Relaxed structures: Y2Co3Ge

One point defect at a time was put into Y2Co3Ge: Ge vacancy; Co-on-Ge antisite; Y vacancy. The perfect cell has 36 atoms. Its lattice was held, and the atoms relaxed.

Y2Co3Ge (P63/mmc), relaxed in PBEsol:
{"group": "P6_3/mmc", "cell": {"a": 5.17, "c": 7.823}, "sites": [["Co", "6h", 0.1721, 0.3442, 0.25], ["Ge", "2a", 0, 0, 0], ["Y", "4f", "1/3", "2/3", 0.5642]]}

Y2Co3Ge (P63/mmc), relaxed in r2SCAN+rVV10:
{"group": "P6_3/mmc", "cell": {"a": 5.197, "c": 7.847}, "sites": [["Co", "6h", 0.171, 0.3419, 0.25], ["Ge", "2a", 0, 0, 0], ["Y", "4f", "1/3", "2/3", 0.5634]]}

A neutral Ge vacancy in Y2Co3Ge (P63/mmc), 36-atom cell, spin-polarized, relaxed in r2SCAN:
{"group": "R-3", "cell": {"a": 9.037, "c": 23.607}, "sites": [["Co", "18f", 0.0005, 0.8164, 0.2509], ["Co", "18f", 0.0009, 0.8247, 0.5838], ["Co", "18f", 0.001, 0.1642, 0.0841], ["Ge", "3b", 0, 0, 0.5], ["Ge", "6c", 0, 0, 0.1726], ["Ge", "6c", 0, 0, 0.3315], ["Y", "18f", 0.0001, 0.3344, 0.855], ["Y", "18f", 0.0006, 0.3311, 0.9779]]}

A neutral Ge vacancy in Y2Co3Ge (P63/mmc), 36-atom cell, spin-polarized, relaxed in PBEsol:
{"group": "R-3", "cell": {"a": 8.955, "c": 23.468}, "sites": [["Co", "18f", 0.0001, 0.8347, 0.0869], ["Co", "18f", 0.001, 0.8256, 0.7487], ["Co", "18f", 0.001, 0.1727, 0.584], ["Ge", "3b", 0, 0, 0.5], ["Ge", "6c", 0, 0, 0.1713], ["Ge", "6c", 0, 0, 0.3333], ["Y", "18f", 0, 0.6651, 0.8546], ["Y", "18f", 0.0005, 0.6708, 0.9789]]}

A neutral Ge vacancy in Y2Co3Ge (P63/mmc), 36-atom cell, spin-polarized, relaxed in r2SCAN+rVV10:
{"group": "R-3", "cell": {"a": 9.001, "c": 23.542}, "sites": [["Co", "18f", 0, 0.8169, 0.7492], ["Co", "18f", 0.0009, 0.8364, 0.0839], ["Co", "18f", 0.0012, 0.1761, 0.5838], ["Ge", "3b", 0, 0, 0.5], ["Ge", "6c", 0, 0, 0.1723], ["Ge", "6c", 0, 0, 0.3316], ["Y", "18f", 0.0001, 0.6655, 0.8551], ["Y", "18f", 0.0004, 0.6696, 0.9778]]}

A neutral Co-on-Ge antisite in Y2Co3Ge (P63/mmc), 36-atom cell, spin-polarized, relaxed in r2SCAN:
{"group": "R-3", "cell": {"a": 9.037, "c": 23.607}, "sites": [["Co", "3a", 0, 0, 0], ["Co", "18f", 0.0025, 0.1662, 0.0827], ["Co", "18f", 0.0027, 0.1808, 0.4168], ["Co", "18f", 0.0065, 0.8239, 0.2507], ["Ge", "3b", 0, 0, 0.5], ["Ge", "6c", 0, 0, 0.1697], ["Ge", "6c", 0, 0, 0.3336], ["Y", "18f", 0.0003, 0.3342, 0.5216], ["Y", "18f", 0.0021, 0.3377, 0.6452]]}

A neutral Co-on-Ge antisite in Y2Co3Ge (P63/mmc), 36-atom cell, spin-polarized, relaxed in PBEsol:
{"group": "R-3", "cell": {"a": 8.955, "c": 23.468}, "sites": [["Co", "3a", 0, 0, 0], ["Co", "18f", 0.0002, 0.8344, 0.0832], ["Co", "18f", 0.0005, 0.827, 0.7498], ["Co", "18f", 0.0007, 0.1726, 0.5833], ["Ge", "3b", 0, 0, 0.5], ["Ge", "6c", 0, 0, 0.1685], ["Ge", "6c", 0, 0, 0.3333], ["Y", "18f", 0.0002, 0.3341, 0.1451], ["Y", "18f", 0.0002, 0.6695, 0.9794]]}

A neutral Co-on-Ge antisite in Y2Co3Ge (P63/mmc), 36-atom cell, spin-polarized, relaxed in r2SCAN+rVV10:
{"group": "R-3", "cell": {"a": 9.001, "c": 23.542}, "sites": [["Co", "3a", 0, 0, 0], ["Co", "18f", 0.0019, 0.8218, 0.4168], ["Co", "18f", 0.0028, 0.836, 0.0827], ["Co", "18f", 0.0059, 0.1814, 0.2508], ["Ge", "3b", 0, 0, 0.5], ["Ge", "6c", 0, 0, 0.1695], ["Ge", "6c", 0, 0, 0.3338], ["Y", "18f", 0.0003, 0.6659, 0.5218], ["Y", "18f", 0.0019, 0.6644, 0.6451]]}

A neutral Y vacancy in Y2Co3Ge (P63/mmc), 36-atom cell, spin-polarized, relaxed in r2SCAN:
{"group": "R3", "cell": {"a": 9.037, "c": 23.607}, "sites": [["Co", "9b", 0.0006, 0.8411, 0.0838], ["Co", "9b", 0.0011, 0.8432, 0.4156], ["Co", "9b", 0.0218, 0.515, 0.249], ["Co", "9b", 0.1363, 0.3337, 0.2488], ["Co", "9b", 0.1582, 0.1566, 0.7507], ["Co", "9b", 0.1733, 0.8187, 0.9156], ["Ge", "9b", 0.0053, 0.6718, 0.1674], ["Ge", "9b", 0.017, 0.683, 0.3308], ["Y", "3a", 0, 0, 0.1865], ["Y", "3a", 0, 0, 0.3126], ["Y", "3a", 0, 0, 0.5207], ["Y", "3a", 0, 0, 0.6478], ["Y", "3a", 0, 0, 0.8904], ["Y", "9b", 0.0006, 0.2897, 0.0151], ["Y", "9b", 0.0158, 0.348, 0.4776]]}

A neutral Y vacancy in Y2Co3Ge (P63/mmc), 36-atom cell, spin-polarized, relaxed in PBEsol (doubtful):
{"group": "R3", "cell": {"a": 8.955, "c": 23.468}, "sites": [["Co", "9b", 0.0006, 0.4887, 0.4182], ["Co", "9b", 0.0037, 0.8443, 0.584], ["Co", "9b", 0.0193, 0.5113, 0.7515], ["Co", "9b", 0.1591, 0.1573, 0.249], ["Co", "9b", 0.1631, 0.161, 0.9176], ["Co", "9b", 0.1748, 0.8221, 0.4177], ["Ge", "9b", 0.0005, 0.6652, 0.5016], ["Ge", "9b", 0.0008, 0.6552, 0.3336], ["Y", "3a", 0, 0, 0.019], ["Y", "3a", 0, 0, 0.1459], ["Y", "3a", 0, 0, 0.4378], ["Y", "3a", 0, 0, 0.687], ["Y", "3a", 0, 0, 0.8143], ["Y", "9b", 0.0151, 0.348, 0.1896], ["Y", "9b", 0.0364, 0.3697, 0.9842]]}

A neutral Y vacancy in Y2Co3Ge (P63/mmc), 36-atom cell, spin-polarized, relaxed in r2SCAN+rVV10:
{"group": "R3", "cell": {"a": 9.001, "c": 23.542}, "sites": [["Co", "9b", 0.0003, 0.4709, 0.4179], ["Co", "9b", 0.0019, 0.8435, 0.5826], ["Co", "9b", 0.0212, 0.5141, 0.751], ["Co", "9b", 0.1582, 0.1569, 0.9177], ["Co", "9b", 0.1599, 0.1592, 0.2497], ["Co", "9b", 0.1739, 0.8189, 0.4176], ["Ge", "9b", 0.0003, 0.662, 0.4994], ["Ge", "9b", 0.0007, 0.651, 0.3357], ["Y", "3a", 0, 0, 0.0209], ["Y", "3a", 0, 0, 0.1469], ["Y", "3a", 0, 0, 0.4431], ["Y", "3a", 0, 0, 0.6856], ["Y", "3a", 0, 0, 0.8126], ["Y", "9b", 0.0009, 0.3191, 0.5225], ["Y", "9b", 0.0431, 0.3759, 0.9846]]}
